Relaxed structures: GaAlN2

Hydrostatic pressure was applied to GaAlN2. The atoms and the lattice relaxed at each pressure.

GaAlN2 (R-3m), relaxed in r2SCAN (VASP):
{"group": "R-3m", "cell": {"a": 2.92, "c": 28.655}, "sites": [["Al", "6c", 0, 0, 0.1262], ["Ga", "6c", 0, 0, 0.3762], ["N", "3a", 0, 0, 0], ["N", "3b", 0, 0, 0.5], ["N", "6c", 0, 0, 0.247]]}

GaAlN2 (R-3m), at 3 GPa, relaxed in r2SCAN (VASP):
{"group": "R-3m", "cell": {"a": 2.909, "c": 28.55}, "sites": [["Al", "6c", 0, 0, 0.1262], ["Ga", "6c", 0, 0, 0.3762], ["N", "3a", 0, 0, 0], ["N", "3b", 0, 0, 0.5], ["N", "6c", 0, 0, 0.2469]]}

GaAlN2 (R-3m), at 3 GPa, relaxed in PBEsol (VASP):
{"group": "R-3m", "cell": {"a": 2.912, "c": 28.57}, "sites": [["Al", "6c", 0, 0, 0.1261], ["Ga", "6c", 0, 0, 0.3762], ["N", "3a", 0, 0, 0], ["N", "3b", 0, 0, 0.5], ["N", "6c", 0, 0, 0.2471]]}

GaAlN2 (R-3m), at 6 GPa, relaxed in r2SCAN (VASP):
{"group": "R-3m", "cell": {"a": 2.899, "c": 28.45}, "sites": [["Al", "6c", 0, 0, 0.1262], ["Ga", "6c", 0, 0, 0.3762], ["N", "3a", 0, 0, 0], ["N", "3b", 0, 0, 0.5], ["N", "6c", 0, 0, 0.2469]]}

GaAlN2 (R-3m), at 6 GPa, relaxed in PBEsol (VASP):
{"group": "R-3m", "cell": {"a": 2.901, "c": 28.463}, "sites": [["Al", "6c", 0, 0, 0.1261], ["Ga", "6c", 0, 0, 0.3762], ["N", "3a", 0, 0, 0], ["N", "3b", 0, 0, 0.5], ["N", "6c", 0, 0, 0.2471]]}

GaAlN2 (R-3m), at 9 GPa, relaxed in r2SCAN (VASP):
{"group": "R-3m", "cell": {"a": 2.889, "c": 28.355}, "sites": [["Al", "6c", 0, 0, 0.1262], ["Ga", "6c", 0, 0, 0.3762], ["N", "3a", 0, 0, 0], ["N", "3b", 0, 0, 0.5], ["N", "6c", 0, 0, 0.2469]]}

GaAlN2 (R-3m), at 9 GPa, relaxed in PBEsol (VASP):
{"group": "R-3m", "cell": {"a": 2.891, "c": 28.361}, "sites": [["Al", "6c", 0, 0, 0.1261], ["Ga", "6c", 0, 0, 0.3762], ["N", "3a", 0, 0, 0], ["N", "3b", 0, 0, 0.5], ["N", "6c", 0, 0, 0.247]]}
